Crystal record: Pr5Co2Sb (I4/mcm)

The starting structure is that of Dy5Pd2Sb (I4/mcm), with Dy replaced by Pr, and Pd replaced by Co.

Method
VASP relaxed the atoms and the lattice in PBE, with PBE PAW potentials (Co, Sb, Pr_3), a 520 eV cutoff, Gaussian smearing of 0.1 eV and 5×5×5 k-points along the computed cell's own vectors. The spins are collinear and spin–orbit coupling is left out, so no moment has an orbital part. An atom's moment is the part within a sphere round it, so the atoms' moments needn't add up to the cell's.

Computing times, on virtual CPUs of a shared Intel Xeon server
Method | k-points | Work | Runs | Total CPU time
PBE (VASP) | 5×5×5 | 1 cell of 16 atoms, relaxed | 5 | 5 h
A total includes any relaxation, mostly from another method's geometry, and further runs for band edges, spin states, other properties or references, whose cells and meshes can differ.

The 4f electrons of Pr are frozen in the core, as in Pr³⁺, so no computed moment includes theirs. By Hund's rules the free ion has 3.2 μB, from spin and orbit together, and a crystal's field can lower that. The PBE formation energy is against the pure elements, each relaxed by the same method, and has no fitted corrections. In a test on known compounds, such values lay typically 0.05 eV per atom from measured enthalpies, and over 0.18 in one case of ten. It doesn't show whether the crystal is stable against other compounds.

Structure
The crystal is tetragonal, I4/mcm (No. 140), with a = 7.954 Å, c = 13.726 Å. These and the sites are of the conventional cell, and the computed one has 16 atoms.

Element | Site | Position | Spin moment in PBE, without the 4f electrons of Pr (μB)
Co | 8h | 0.1376, 0.3624, 0 | 0.00
Sb | 4a | 0, 0, 1/4 | 0.00
Pr | 4c | 0, 0, 0 | 0.00
Pr | 16l | 0.3419, 0.1581, 0.1342 | 0.00

Results
Net spin moment of the 16-atom cell, without the 4f electrons of Pr: PBE gives 0.00 μB
Formation energy: PBE gives −0.321 eV/atom
Volume: PBE gives 27.14 Å³ per atom

In PBE the state given has no atom with a moment of 0.1 μB or more, and no gap or one of under 0.1 eV. Its spins started with sizes of 2.5 μB on Co. The crystal was first relaxed from a start with parallel spins, and two other patterns of signs were then tried at that geometry. Both ended with much the same moments as the first. An order that wasn't tried may lie lower. The relaxation kept the symmetry of the atoms and their starting spins. Any distortions of under 0.02 Å were then averaged out.